Crystal record: K2V2Al2O7 (Cm)

The starting structure is that of K2Sb2Al2O7 (P-3m1), with Sb replaced by V.

VASP relaxed the atoms and the lattice in PBE+U, with PBE PAW potentials (O, Al, K_sv, V_pv), a 520 eV cutoff, Gaussian smearing of 0.05 eV, U = 3.25 eV on V d and 5×5×3 k-points along the computed cell's own vectors. r2SCAN was run once at that geometry, with no U, from the same starting spins. The spins are collinear and spin–orbit coupling is left out, so no moment has an orbital part. An atom's moment is the part within a sphere round it, so the atoms' moments needn't add up to the cell's. In a test, such moments on V to Ni lay typically 0.2 to 0.4 μB from measured ordered moments. In a test, a search of spin orders like the one below ended with antiparallel spins for three in four known antiferromagnets, and with parallel ones for seven in eight ferromagnets.

Computing times, on virtual CPUs of a shared Intel Xeon server
Method | k-points | Work | Runs | Total CPU time
PBE+U (VASP) | 5×5×3 | 1 cell of 13 atoms, relaxed | 51 | 9.8 h
r2SCAN (VASP) | 5×5×3 | 1 cell of 13 atoms, fixed geometry | 1 | 37 min
A total includes any relaxation, mostly from another method's geometry, and further runs for band edges, spin states, other properties or references, whose cells and meshes can differ.

The atoms moved far, or the cell changed much in shape, as it relaxed. So its bonds may not be those of the starting structure. The relaxed crystal lies within 0.1 Å of the higher symmetry C2/m. In a test of crystals so near a higher symmetry, about one in twenty had stopped over 1 meV per atom short of its minimum. The PBE+U formation energy is against the pure elements, each relaxed by the same method but with no U on V. It includes the fitted corrections of Wang et al. (2021) that the Materials Project uses: −0.687 eV for each O and −1.700 eV for each V. In a test on known compounds, such values lay typically 0.05 eV per atom from measured enthalpies, and over 0.18 in one case of ten. It doesn't show whether the crystal is stable against other compounds.

The crystal is monoclinic, Cm (No. 8), with a = 9.749 Å, b = 6.097 Å, c = 9.188 Å, β = 116.0°. These and the sites are of the conventional cell, and the computed one has 13 atoms.

Element | Site | Position | Spin moment in PBE+U (μB) | Spin moment in r2SCAN (μB)
O | 2a | 0.7972, 0, 0.6672 | −0.01 | 0.00
O | 2a | 0.2013, 0, 0.3337 | −0.01 | 0.00
O | 4b | 0.4158, 0.2683, 0.2326 | −0.05 | −0.05
O | 4b | 0.0844, 0.2319, 0.7722 | −0.04 | −0.04
O | 2a | 0.9955, 0, 0.9995 | 0.03 | 0.04
Al | 2a | 0.9945, 0, 0.8109 | 0.00 | 0.00
Al | 2a | 0.0039, 0, 0.1912 | 0.00 | 0.00
K | 2a | 0.2701, 0, 0.6508 | 0.00 | 0.00
K | 2a | 0.7293, 0, 0.3518 | 0.00 | 0.00
V | 2a | 0.3393, 0, 0.2407 | 1.84 | 1.76
V | 2a | 0.6620, 0, 0.7642 | 1.84 | 1.76

Property | Method and value
Net spin moment of the 13-atom cell | PBE+U gives 4.00 μB, r2SCAN gives 4.00 μB
Formation energy | PBE+U gives −2.562 eV/atom
Volume | PBE+U gives 18.87 Å³ per atom

In PBE+U the state given has parallel spins, and a gap at the computed k-points. Its spins started with sizes of 3 μB on V. The crystal was first relaxed from a start with parallel spins, and two other patterns of signs were then tried at that geometry. The first state was taken further. The nearest other had antiparallel spins that cancel, and lay within 1 meV per atom of V of it, above or below. So small a difference leaves the true order open. While the symmetry was kept, the lowest of these states had partly filled d levels and no gap. So it was relaxed again with no symmetry, which lets the d orbitals fill otherwise. That lowered it by 136 meV per atom, and gave the structure and values here. The orders weren't compared again. Any distortions of under 0.02 Å were then averaged out. The crystal started in the space group P-3m1 and ended in Cm. That change may belong to this one state at 0 K, and need not be seen in a sample.